Relaxed structures: CeMnNi4

In CeMnNi4, one Ce atom in 4 was replaced by Y, La or Er. All runs used one cell of 24 atoms, in which the atoms and the lattice relaxed.

CeMnNi4 (F-43m), spin-polarized, relaxed in PBEsol (our DFT code):
{"group": "F-43m", "cell": {"a": 6.845}, "sites": [["Ce", "4a", 0, 0, 0], ["Mn", "4c", 0.25, 0.25, 0.25], ["Ni", "16e", 0.1239, 0.1239, 0.6239]]}

CeMnNi4 (F-43m), spin-polarized, relaxed in r2SCAN (VASP):
{"group": "F-43m", "cell": {"a": 6.913}, "sites": [["Ce", "4a", 0, 0, 0], ["Mn", "4c", 0.25, 0.25, 0.25], ["Ni", "16e", 0.1236, 0.1236, 0.6236]]}

Y substituting for Ce in CeMnNi4 (F-43m), 1 in 4, spin-polarized, relaxed in PBEsol (our DFT code):
{"group": "P-43m", "cell": {"a": 6.84}, "sites": [["Ce", "3c", 0, 0.5, 0.5], ["Mn", "4e", 0.2483, 0.2483, 0.2483], ["Ni", "4e", 0.3763, 0.3763, 0.6237], ["Ni", "12i", 0.1242, 0.1242, 0.6233], ["Y", "1a", 0, 0, 0]]}

Y substituting for Ce in CeMnNi4 (F-43m), 1 in 4, spin-polarized, relaxed in r2SCAN (VASP):
{"group": "P-43m", "cell": {"a": 6.906}, "sites": [["Ce", "3c", 0, 0.5, 0.5], ["Mn", "4e", 0.2479, 0.2479, 0.2479], ["Ni", "4e", 0.3766, 0.3766, 0.6234], ["Ni", "12i", 0.1238, 0.1238, 0.6233], ["Y", "1a", 0, 0, 0]]}

La substituting for Ce in CeMnNi4 (F-43m), 1 in 4, spin-polarized, relaxed in PBEsol (our DFT code):
{"group": "P-43m", "cell": {"a": 6.872}, "sites": [["Ce", "3c", 0, 0.5, 0.5], ["La", "1a", 0, 0, 0], ["Mn", "4e", 0.2531, 0.2531, 0.2531], ["Ni", "4e", 0.3766, 0.3766, 0.6234], ["Ni", "12i", 0.1261, 0.1261, 0.6196]]}

La substituting for Ce in CeMnNi4 (F-43m), 1 in 4, spin-polarized, relaxed in r2SCAN (VASP):
{"group": "P-43m", "cell": {"a": 6.943}, "sites": [["Ce", "3c", 0, 0.5, 0.5], ["La", "1a", 0, 0, 0], ["Mn", "4e", 0.2527, 0.2527, 0.2527], ["Ni", "4e", 0.377, 0.377, 0.623], ["Ni", "12i", 0.1261, 0.1261, 0.619]]}

Er substituting for Ce in CeMnNi4 (F-43m), 1 in 4, spin-polarized, relaxed in PBEsol (our DFT code):
{"group": "P-43m", "cell": {"a": 6.832}, "sites": [["Ce", "3c", 0, 0.5, 0.5], ["Er", "1a", 0, 0, 0], ["Mn", "4e", 0.2458, 0.2458, 0.2458], ["Ni", "4e", 0.3762, 0.3762, 0.6238], ["Ni", "12i", 0.1237, 0.1237, 0.6244]]}
